Relaxed structures: RuNiCu

Films of RuNiCu with (010) faces were cut to different thicknesses. Each has the bulk's composition, and bare surfaces. Indices refer to the conventional cell of the ordered crystal (Imm2). The in-plane lattice was held at the bulk's, and all atoms relaxed.

RuNiCu (Imm2), relaxed in PBEsol (Quantum ESPRESSO):
{"group": "Imm2", "cell": {"a": 2.518, "b": 3.61, "c": 7.76}, "sites": [["Cu", "2a", 0, 0, 0.9972], ["Ni", "2a", 0, 0, 0.3333], ["Ru", "2a", 0, 0, 0.6695]]}

The (010) surface of RuNiCu (Imm2), 3.6 Å film, spin-polarized, relaxed in PBEsol (Quantum ESPRESSO):
6
Lattice="7.7601 0 0 0 2.5184 0 0 0 14.8079" pbc="T T F"
Cu 3.94 1.259 6.359
Ni 1.184 1.259 6.617
Ru 6.516 1.259 6.672
Ru 2.636 0 8.136
Ni 5.064 0 8.191
Cu 0.06 0 8.449

The (010) surface of RuNiCu (Imm2), 5.4 Å film, spin-polarized, relaxed in PBEsol (Quantum ESPRESSO):
9
Lattice="7.7601 0 0 0 2.5184 0 0 0 16.6158" pbc="T T F"
Cu 3.919 1.259 6.522
Ru 6.487 1.259 6.48
Ni 1.241 1.259 6.631
Ru 2.58 0 8.308
Ni 5.203 0 8.308
Cu 7.725 0 8.308
Ni 1.241 1.259 9.985
Cu 3.919 1.259 10.094
Ru 6.487 1.259 10.136

The (010) surface of RuNiCu (Imm2), 7.2 Å film, spin-polarized, relaxed in PBEsol (Quantum ESPRESSO):
12
Lattice="7.7601 0 0 0 2.5184 0 0 0 18.4237" pbc="T T F"
Cu 3.945 1.259 6.497
Ru 6.506 1.259 6.526
Ni 1.187 1.259 6.6
Ru 2.557 0 8.213
Ni 5.213 0 8.297
Cu 7.751 0 8.379
Cu 3.871 1.259 10.045
Ni 1.333 1.259 10.127
Ru 6.437 1.259 10.211
Ni 5.067 0 11.824
Cu 0.065 0 11.927
Ru 2.626 0 11.898

The (010) surface of RuNiCu (Imm2), 9.0 Å film, spin-polarized, relaxed in PBEsol (Quantum ESPRESSO):
15
Lattice="7.7601 0 0 0 2.5184 0 0 0 20.2316" pbc="T T F"
Cu 3.934 1.259 6.477
Ru 6.511 1.259 6.529
Ni 1.207 1.259 6.617
Ru 2.579 0 8.239
Ni 5.174 0 8.274
Cu 0.006 0 8.372
Ni 1.352 1.259 10.116
Cu 3.872 1.259 10.116
Ru 6.394 1.259 10.116
Cu 0.006 0 11.86
Ru 2.579 0 11.993
Ni 5.174 0 11.957
Ni 1.207 1.259 13.615
Ru 6.511 1.259 13.702
Cu 3.934 1.259 13.755
